Relaxed structures: In2TeSe

Hydrostatic pressure was applied to In2TeSe. The atoms and the lattice relaxed at each pressure.

In2TeSe (R3m), relaxed in LDA (GPAW):
{"group": "R3m", "cell": {"a": 4.109, "c": 24.788}, "sites": [["In", "3a", 0, 0, 0.0036], ["In", "3a", 0, 0, 0.1137], ["Se", "3a", 0, 0, 0.8284], ["Te", "3a", 0, 0, 0.612]]}

In2TeSe (R3m), relaxed in r2SCAN+rVV10 (VASP):
{"group": "R3m", "cell": {"a": 4.174, "c": 25.919}, "sites": [["In", "3a", 0, 0, 0.0049], ["In", "3a", 0, 0, 0.1123], ["Se", "3a", 0, 0, 0.825], ["Te", "3a", 0, 0, 0.6155]]}

In2TeSe (R3m), at 2 GPa, relaxed in r2SCAN+D3(BJ) (VASP):
{"group": "R3m", "cell": {"a": 4.11, "c": 25.054}, "sites": [["In", "3a", 0, 0, 0.8864], ["In", "3a", 0, 0, 0.9961], ["Se", "3a", 0, 0, 0.1718], ["Te", "3a", 0, 0, 0.388]]}

In2TeSe (R3m), at 2 GPa, relaxed in PBE+D3(BJ) (Quantum ESPRESSO):
{"group": "R3m", "cell": {"a": 4.106, "c": 24.668}, "sites": [["In", "3a", 0, 0, 0.8855], ["In", "3a", 0, 0, 0.997], ["Se", "3a", 0, 0, 0.169], ["Te", "3a", 0, 0, 0.3909]]}

In2TeSe (R3m), at 2 GPa, relaxed in LDA (GPAW):
{"group": "R3m", "cell": {"a": 4.047, "c": 24.176}, "sites": [["In", "3a", 0, 0, 0.0029], ["In", "3a", 0, 0, 0.1145], ["Se", "3a", 0, 0, 0.8312], ["Te", "3a", 0, 0, 0.6091]]}

In2TeSe (R3m), at 2 GPa, relaxed in r2SCAN+rVV10 (VASP):
{"group": "R3m", "cell": {"a": 4.11, "c": 25.059}, "sites": [["In", "3a", 0, 0, 0.8864], ["In", "3a", 0, 0, 0.9962], ["Se", "3a", 0, 0, 0.1716], ["Te", "3a", 0, 0, 0.3882]]}

In2TeSe (R3m), at 4 GPa, relaxed in r2SCAN+D3(BJ) (VASP):
{"group": "R3m", "cell": {"a": 4.054, "c": 24.575}, "sites": [["In", "3a", 0, 0, 0.8859], ["In", "3a", 0, 0, 0.9966], ["Se", "3a", 0, 0, 0.1698], ["Te", "3a", 0, 0, 0.3901]]}

In2TeSe (R3m), at 4 GPa, relaxed in PBE+D3(BJ) (Quantum ESPRESSO):
{"group": "R3m", "cell": {"a": 4.045, "c": 24.291}, "sites": [["In", "3a", 0, 0, 0.8852], ["In", "3a", 0, 0, 0.9971], ["Se", "3a", 0, 0, 0.1673], ["Te", "3a", 0, 0, 0.3927]]}

In2TeSe (R3m), at 4 GPa, relaxed in LDA (GPAW):
{"group": "R3m", "cell": {"a": 3.995, "c": 23.831}, "sites": [["In", "3a", 0, 0, 0.0027], ["In", "3a", 0, 0, 0.1148], ["Se", "3a", 0, 0, 0.8328], ["Te", "3a", 0, 0, 0.6073]]}

In2TeSe (R3m), at 4 GPa, relaxed in r2SCAN+rVV10 (VASP):
{"group": "R3m", "cell": {"a": 4.057, "c": 24.604}, "sites": [["In", "3a", 0, 0, 0.8859], ["In", "3a", 0, 0, 0.9965], ["Se", "3a", 0, 0, 0.1697], ["Te", "3a", 0, 0, 0.3902]]}

In2TeSe (R3m), at 8 GPa, relaxed in r2SCAN+D3(BJ) (VASP):
{"group": "R3m", "cell": {"a": 3.962, "c": 24.033}, "sites": [["In", "3a", 0, 0, 0.8855], ["In", "3a", 0, 0, 0.9967], ["Se", "3a", 0, 0, 0.1674], ["Te", "3a", 0, 0, 0.3926]]}

In2TeSe (R3m), at 8 GPa, relaxed in PBE+D3(BJ) (Quantum ESPRESSO):
{"group": "R3m", "cell": {"a": 3.942, "c": 23.871}, "sites": [["In", "3a", 0, 0, 0.003], ["In", "3a", 0, 0, 0.1148], ["Se", "3a", 0, 0, 0.8348], ["Te", "3a", 0, 0, 0.605]]}

In2TeSe (R3m), at 8 GPa, relaxed in LDA (GPAW):
{"group": "R3m", "cell": {"a": 3.904, "c": 23.436}, "sites": [["In", "3a", 0, 0, 0.0028], ["In", "3a", 0, 0, 0.1149], ["Se", "3a", 0, 0, 0.8348], ["Te", "3a", 0, 0, 0.6052]]}

In2TeSe (R3m), at 8 GPa, relaxed in r2SCAN+rVV10 (VASP):
{"group": "R3m", "cell": {"a": 3.962, "c": 24.081}, "sites": [["In", "3a", 0, 0, 0.8856], ["In", "3a", 0, 0, 0.9966], ["Se", "3a", 0, 0, 0.1674], ["Te", "3a", 0, 0, 0.3927]]}
